Relaxed structures: BiSbSe2Te

A second layer was laid on a sheet of BiSbSe2Te, in different stackings. The atoms and the in-plane lattice relaxed, and the threefold axis kept the layers from sliding.

A sheet of BiSbSe2Te, relaxed in PBE+D3(BJ) (GPAW):
5
Lattice="4.1351 0 0 -2.0675 3.5811 0 0 0 20.1911" pbc="T T F"
Se 2.068 1.194 6.471
Bi 0 2.387 8.05
Te 0 0 10.208
Sb 2.068 1.194 12.235
Se 0 2.387 13.721

A sheet of BiSbSe2Te, two layers, parallel, Se over Te, relaxed in PBE+D3(BJ) (GPAW):
10
Lattice="4.1481 0 0 -2.0741 3.5924 0 0 0 30.5104" pbc="T T F"
Se 0 0 6.823
Bi 2.074 1.197 8.39
Te 0 2.395 10.549
Sb 0 0 12.561
Se 2.074 1.197 14.051
Se 0 2.395 16.458
Bi 0 0 18.041
Te 2.074 1.197 20.185
Sb 0 2.395 22.211
Se 0 0 23.685

A sheet of BiSbSe2Te, two layers, turned 180°, Se over Sb, relaxed in PBE+D3(BJ) (GPAW):
10
Lattice="4.1408 0 0 -2.0704 3.586 0 0 0 30.5104" pbc="T T F"
Se 0 0 6.726
Bi 2.07 1.195 8.298
Te 0 2.391 10.458
Sb 0 0 12.473
Se 2.07 1.195 13.962
Se 0 0 16.544
Bi 0 2.391 18.125
Te 2.07 1.195 20.277
Sb 0 0 22.305
Se 0 2.391 23.787

A sheet of BiSbSe2Te, two layers, turned 180°, Se over Se, relaxed in PBE+D3(BJ) (GPAW):
10
Lattice="4.1324 0 0 -2.0662 3.5788 0 0 0 31.2104" pbc="T T F"
Se 0 0 6.585
Bi 2.066 1.193 8.163
Te 0 2.386 10.323
Sb 0 0 12.347
Se 2.066 1.193 13.838
Se 2.066 1.193 17.371
Bi 0 0 18.956
Te 0 2.386 21.11
Sb 2.066 1.193 23.138
Se 0 0 24.624

A sheet of BiSbSe2Te, two layers, turned 180°, Se over Te, relaxed in PBE+D3(BJ) (GPAW):
10
Lattice="4.1414 0 0 -2.0707 3.5865 0 0 0 30.5104" pbc="T T F"
Se 0 0 6.729
Bi 2.071 1.196 8.304
Te 0 2.391 10.462
Sb 0 0 12.483
Se 2.071 1.196 13.97
Se 0 2.391 16.542
Bi 2.071 1.196 18.123
Te 0 0 20.269
Sb 0 2.391 22.297
Se 2.071 1.196 23.776
